Relaxed structures: TaNbP2

Shear strain was applied to TaNbP2 between [001] and [010]. The strain is the decrease of the right angle between them, in hundredths of a radian. Indices refer to the conventional cell of the ordered crystal (Pmm2). On the hexagonal axes of the simpler crystal in which Nb and Ta aren't told apart, [001] is of the type <10-10> and [010] is of the type <0001>. Only the atoms relaxed in the strained cells.

TaNbP2 (Pmm2), relaxed in rev-vdW-DF2 (CP2K):
{"group": "Pmm2", "cell": {"a": 3.323, "b": 3.341, "c": 5.756}, "sites": [["Nb", "1d", 0.5, 0.5, 0.1672], ["P", "1a", 0, 0, 0.3346], ["P", "1c", 0.5, 0, 0.8321], ["Ta", "1b", 0, 0.5, 0.6661]]}

TaNbP2 (Pmm2), +1.8% shear strain between [001] and [010], relaxed in PBEsol (VASP):
{"group": "Pm", "cell": {"a": 3.318, "b": 3.288, "c": 5.695, "beta": 91.03}, "sites": [["Nb", "1b", 0.5, 0.5, 0.8328], ["P", "1a", 0.0002, 0, 0.6669], ["P", "1b", 0.9998, 0.5, 0.1666], ["Ta", "1a", 0.5, 0, 0.3338]]}

TaNbP2 (Pmm2), +1.8% shear strain between [001] and [010], relaxed in rev-vdW-DF2 (CP2K):
{"group": "Pm", "cell": {"a": 3.34, "b": 3.324, "c": 5.757, "beta": 91.03}, "sites": [["Nb", "1b", 0.5001, 0.5, 0.8327], ["P", "1a", 0.0002, 0, 0.6655], ["P", "1b", 0.9998, 0.5, 0.168], ["Ta", "1a", 0.4999, 0, 0.3339]]}

TaNbP2 (Pmm2), +3.6% shear strain between [001] and [010], relaxed in PBEsol (VASP):
{"group": "Pm", "cell": {"a": 3.319, "b": 3.288, "c": 5.696, "beta": 92.06}, "sites": [["Nb", "1b", 0.5001, 0.5, 0.8326], ["P", "1a", 0.0003, 0, 0.6671], ["P", "1b", 0.9996, 0.5, 0.1668], ["Ta", "1a", 0.5, 0, 0.3336]]}

TaNbP2 (Pmm2), +3.6% shear strain between [001] and [010], relaxed in rev-vdW-DF2 (CP2K):
{"group": "Pm", "cell": {"a": 3.341, "b": 3.324, "c": 5.758, "beta": 92.06}, "sites": [["Nb", "1b", 0.5002, 0.5, 0.8325], ["P", "1a", 0.0003, 0, 0.6657], ["P", "1b", 0.9996, 0.5, 0.1682], ["Ta", "1a", 0.4999, 0, 0.3337]]}

TaNbP2 (Pmm2), +5.4% shear strain between [001] and [010], relaxed in PBEsol (VASP):
{"group": "Pm", "cell": {"a": 3.319, "b": 3.288, "c": 5.697, "beta": 93.09}, "sites": [["Nb", "1b", 0.5003, 0.5, 0.8322], ["P", "1a", 0.0003, 0, 0.6674], ["P", "1b", 0.9992, 0.5, 0.1672], ["Ta", "1a", 0.5002, 0, 0.3332]]}

TaNbP2 (Pmm2), +5.4% shear strain between [001] and [010], relaxed in rev-vdW-DF2 (CP2K):
{"group": "Pm", "cell": {"a": 3.341, "b": 3.324, "c": 5.759, "beta": 93.09}, "sites": [["Nb", "1b", 0.5004, 0.5, 0.8321], ["P", "1a", 0.0003, 0, 0.666], ["P", "1b", 0.9992, 0.5, 0.1686], ["Ta", "1a", 0.5, 0, 0.3333]]}
